Hf4Ir2Co (R-3m)

This crystal was derived from Ti4Ir2Co (R-3m) by replacing Ti by Hf.

We optimised the atoms and lattice with plane-wave r2SCAN in VASP, keeping the symmetry. We then ran TM (VASP) on the result. For comparison we relaxed it with PBEsol (VASP) and the machine-learned potential PET-OMat-S.

Computing times, on virtual CPUs of a shared Intel Xeon server
Method | k-points | One run
r2SCAN (VASP) | 10×10×10 | not given
r2SCAN (GPAW) | 10×10×10 | 31 min on 8 CPUs
PBEsol (VASP) | 10×10×10 | not given
TM (VASP) | 10×10×10 | not given
PET-OMat-S | n/a | under 1 s on 1 CPU
PBEsol+DMFT (w2dynamics) | 10×10×10 | not given
One run is the wall time to compute the 7-atom cell from scratch, at fixed geometry with those k-points, plus any analysis of its bands, orbitals and charges, which differs between methods. DMFT's k-points and times are for primitive cells, which can have fewer atoms, and one run covers its bands and all the iterations of its loop.

r2SCAN tends to overstate a metal's moments. TM is Tao and Mo's meta-GGA, which comes from an expansion of the density matrix. The density of states is a broadened average over interpolated bands, and can be 20% or more from the value at the Fermi level itself. Bulk Hf4Ir2Co was computed with parallel spins. At its relaxed geometry under PBEsol, one antiparallel start ends about 50 meV per magnetic atom higher, and no other order was tried. That test may not hold for r2SCAN, which finds much larger moments.

The crystal is trigonal, R-3m (No. 166, hexagonal axes), with a = 4.532 Å, c = 22.088 Å. Its sites are Hf 6c (0, 0, 0.1263), 6c (0, 0, 0.3769); Co 3a (0, 0, 0); Ir 6c (0, 0, 0.2511).

Property | r2SCAN | PBEsol | PET-OMat-S | TM
Formation energy (eV/atom) | −0.779 | −0.670 | −0.688 | n/a
Spin moment per atom (μB) | 0.16 | 0.11 | n/a | 0.14
Volume per atom (Å³) | 18.71 | 18.23 | 18.86 | n/a
Bulk modulus (GPa) | n/a | n/a | 163 | n/a
Density of states at E_F (states/eV per atom) | 0.46 | 0.63 | n/a | 0.53

It has no band gap in r2SCAN. Dynamical mean-field theory (PBEsol+DMFT in w2dynamics; U = 7.3 eV and J = 0.88 eV on Co d) describes the paramagnet at 600 K. Such results depend on U and J. The paramagnet is a metal whose quasiparticles are damped, so its mass enhancement is rough. It has a mass enhancement of 1.5 and no large unscreened d moment.

At 0 K, PET-OMat-S finds no imaginary vibration in a supercell of 56 atoms.